Relaxed structures: MgZnSi2O6

One point defect at a time was put into MgZnSi2O6: Mg vacancy; Si-on-Mg antisite; Zn-on-Mg antisite. The perfect cell has 40 atoms. Its lattice was held, and the atoms relaxed.

A neutral Mg vacancy in MgZnSi2O6 (R3), 40-atom cell, spin-polarized, relaxed in PBEsol (Quantum ESPRESSO):
{"group": "R3", "cell": {"a": 9.503, "c": 13.702}, "sites": [["Mg", "9b", 0.0022, 0.5004, 0.6413], ["O", "9b", 0.005, 0.81, 0.5702], ["O", "9b", 0.0062, 0.3158, 0.5736], ["O", "9b", 0.0169, 0.8564, 0.238], ["O", "9b", 0.0194, 0.1723, 0.093], ["O", "9b", 0.024, 0.6725, 0.0904], ["O", "9b", 0.1474, 0.4751, 0.0938], ["O", "9b", 0.1655, 0.0235, 0.7634], ["O", "9b", 0.1699, 0.1514, 0.9049], ["Si", "3a", 0, 0, 0.1578], ["Si", "3a", 0, 0, 0.8377], ["Si", "9b", 0.0002, 0.5019, 0.1605], ["Si", "9b", 0.0015, 0.4991, 0.8427], ["Zn", "3a", 0, 0, 0.3687], ["Zn", "9b", 0.025, 0.5148, 0.3602]]}

A neutral Si-on-Mg antisite in MgZnSi2O6 (R3), 40-atom cell, relaxed in PBEsol (Quantum ESPRESSO):
{"group": "R3", "cell": {"a": 9.503, "c": 13.702}, "sites": [["Mg", "9b", 0.0002, 0.4971, 0.6381], ["O", "9b", 0.0031, 0.8243, 0.5633], ["O", "9b", 0.0155, 0.8535, 0.2364], ["O", "9b", 0.0231, 0.668, 0.0915], ["O", "9b", 0.026, 0.1716, 0.0914], ["O", "9b", 0.0262, 0.3592, 0.2401], ["O", "9b", 0.144, 0.4714, 0.089], ["O", "9b", 0.1634, 0.0119, 0.773], ["O", "9b", 0.1781, 0.1513, 0.9112], ["Si", "3a", 0, 0, 0.159], ["Si", "3a", 0, 0, 0.6244], ["Si", "3a", 0, 0, 0.8456], ["Si", "9b", 0.0029, 0.5013, 0.8373], ["Si", "9b", 0.1636, 0.3337, 0.4939], ["Zn", "3a", 0, 0, 0.3677], ["Zn", "9b", 0.0053, 0.502, 0.3691]]}

A neutral Zn-on-Mg antisite in MgZnSi2O6 (R3), 40-atom cell, relaxed in PBEsol (Quantum ESPRESSO):
{"group": "R3", "cell": {"a": 9.503, "c": 13.702}, "sites": [["Mg", "9b", 0.0005, 0.5004, 0.6399], ["O", "9b", 0.0046, 0.8139, 0.5718], ["O", "9b", 0.005, 0.3163, 0.5715], ["O", "9b", 0.0168, 0.8555, 0.2378], ["O", "9b", 0.0254, 0.1718, 0.092], ["O", "9b", 0.0264, 0.6721, 0.0924], ["O", "9b", 0.1462, 0.4745, 0.0927], ["O", "9b", 0.1619, 0.0206, 0.7598], ["O", "9b", 0.1717, 0.1497, 0.9047], ["Si", "3a", 0, 0, 0.1598], ["Si", "3a", 0, 0, 0.8405], ["Si", "9b", 0.0011, 0.4998, 0.8412], ["Si", "9b", 0.1669, 0.3341, 0.4935], ["Zn", "3a", 0, 0, 0.3687], ["Zn", "3a", 0, 0, 0.6322], ["Zn", "9b", 0.0021, 0.5013, 0.369]]}
